Relaxed structures: Ta4N5

In Ta4N5, one N atom in 20 (5-fold site) was replaced by O or S. All runs used one cell of 36 atoms, in which the atoms and the lattice relaxed.

Ta4N5 (I4/m), relaxed in PBEsol:
{"group": "I4/m", "cell": {"a": 6.826, "c": 4.254}, "sites": [["N", "2b", 0, 0, 0.5], ["N", "8h", 0.0918, 0.6941, 0], ["Ta", "8h", 0.1049, 0.7156, 0.5]]}

O substituting for N (5-fold site) in Ta4N5 (I4/m), 1 in 20, relaxed in PBEsol:
36
Lattice="6.8091 0.0027 4.2643 6.8091 0.0027 -4.2643 0.0027 6.8383 4.2643" pbc="T T T"
N 6.813 0.002 -2.145
Ta 6.088 1.949 -2.136
Ta 8.733 0.736 -2.043
O 2.118 0.611 0
N 8.858 0.625 0
Ta 4.168 1.476 0
Ta 10.935 1.46 0
N 6.166 2.097 0
Ta 8.232 2.71 0
N 3.428 3.416 0
N 10.213 3.391 0
Ta 5.359 4.166 0
N 7.453 4.755 0
Ta 8.733 0.736 2.043
N 6.813 0.002 2.145
N 4.014 1.328 2.121
N 10.823 1.33 2.144
Ta 6.088 1.949 2.136
N 1.32 2.791 2.129
N 8.129 2.794 2.135
N 5.488 4.052 2.134
N 12.297 4.055 2.13
Ta 7.531 4.89 2.142
N 2.775 5.54 2.149
N 9.584 5.543 2.116
Ta 4.869 6.129 2.135
N 6.194 2.09 4.264
Ta 8.273 2.769 4.264
Ta 5.354 4.14 4.264
N 7.433 4.759 4.264
Ta 2.726 5.274 4.264
Ta 9.505 5.341 4.264
N 4.721 6.21 4.264
N 11.536 6.215 4.264
Ta 7.531 4.89 6.386
Ta 4.869 6.129 6.394

O substituting for N (5-fold site) in Ta4N5 (I4/m), 1 in 20, relaxed in r2SCAN:
36
Lattice="6.8494 0.0031 4.2753 6.8494 0.0031 -4.2753 0.0032 6.8778 4.2753" pbc="T T T"
Ta 6.12 1.943 -2.143
Ta 8.776 0.747 -2.036
O 2.151 0.633 0
N 8.922 0.623 0
Ta 4.207 1.483 0
Ta 11.004 1.476 0
N 6.203 2.128 0
Ta 8.282 2.72 0
N 3.464 3.429 0
N 10.269 3.405 0
Ta 5.387 4.205 0
N 7.498 4.76 0
Ta 8.776 0.747 2.036
N 4.032 1.32 2.125
Ta 6.12 1.943 2.143
N 1.31 2.801 2.131
N 8.16 2.804 2.145
N 5.542 4.075 2.14
N 12.391 4.078 2.135
N 9.641 5.595 2.118
Ta 4.908 6.166 2.141
N 6.861 6.875 2.12
N 10.882 1.324 2.151
Ta 7.585 4.919 2.158
N 2.792 5.592 2.158
N 6.229 2.127 4.275
Ta 8.338 2.809 4.275
Ta 5.367 4.17 4.275
N 7.459 4.786 4.275
Ta 2.739 5.292 4.275
Ta 9.552 5.353 4.275
N 4.734 6.25 4.275
N 11.582 6.251 4.275
Ta 7.585 4.919 6.393
Ta 4.908 6.166 6.409
N 6.861 6.875 6.43

S substituting for N (5-fold site) in Ta4N5 (I4/m), 1 in 20, relaxed in PBEsol:
36
Lattice="6.8123 -0.0268 4.311 6.8123 -0.0268 -4.311 -0.0268 6.8907 4.311" pbc="T T T"
N 6.812 -0.018 -2.086
Ta 6.089 1.934 -2.132
Ta 8.768 0.749 -1.991
S 1.683 0.489 0
N 8.883 0.571 0
Ta 4.119 1.446 0
Ta 10.968 1.388 0
N 6.136 2.098 0
Ta 8.231 2.692 0
N 10.24 3.305 0
N 3.438 3.443 0
Ta 5.367 4.183 0
N 7.463 4.699 0
Ta 8.768 0.749 1.991
N 6.812 -0.018 2.086
Ta 6.089 1.934 2.132
N 8.119 2.804 2.149
N 9.572 5.543 2.15
N 4.041 1.313 2.153
N 10.853 1.287 2.158
N 1.307 2.83 2.162
N 12.3 4.033 2.157
N 5.487 4.06 2.154
Ta 7.518 4.907 2.201
N 2.76 5.57 2.161
Ta 4.853 6.151 2.173
N 6.175 2.13 4.311
Ta 8.27 2.841 4.311
Ta 5.35 4.156 4.311
N 7.417 4.835 4.311
Ta 2.766 5.222 4.311
Ta 9.507 5.349 4.311
N 4.709 6.244 4.311
N 11.55 6.199 4.311
Ta 7.518 4.907 6.421
Ta 4.853 6.151 6.449

S substituting for N (5-fold site) in Ta4N5 (I4/m), 1 in 20, relaxed in r2SCAN:
36
Lattice="6.8521 -0.0248 4.3282 6.8521 -0.0248 -4.3282 -0.0248 6.936 4.3282" pbc="T T T"
Ta 6.124 1.928 -2.142
Ta 8.794 0.761 -1.972
S 1.777 0.532 0
N 8.943 0.57 0
Ta 11.037 1.403 0
Ta 4.175 1.473 0
N 6.18 2.134 0
Ta 8.274 2.704 0
N 10.291 3.315 0
N 3.485 3.465 0
Ta 5.407 4.238 0
N 7.512 4.713 0
Ta 8.794 0.761 1.972
Ta 6.124 1.928 2.142
N 4.055 1.303 2.158
N 10.908 1.279 2.171
N 1.296 2.839 2.165
N 8.148 2.814 2.163
N 5.544 4.091 2.162
N 12.396 4.066 2.166
Ta 7.579 4.933 2.237
N 2.772 5.623 2.172
N 9.624 5.598 2.156
Ta 4.883 6.194 2.195
N 6.824 6.909 2.224
N 6.203 2.171 4.328
Ta 8.332 2.901 4.328
Ta 5.35 4.189 4.328
N 7.43 4.88 4.328
Ta 2.784 5.241 4.328
Ta 9.553 5.361 4.328
N 11.592 6.24 4.328
N 4.728 6.299 4.328
Ta 7.579 4.933 6.42
N 6.824 6.909 6.432
Ta 4.883 6.194 6.462
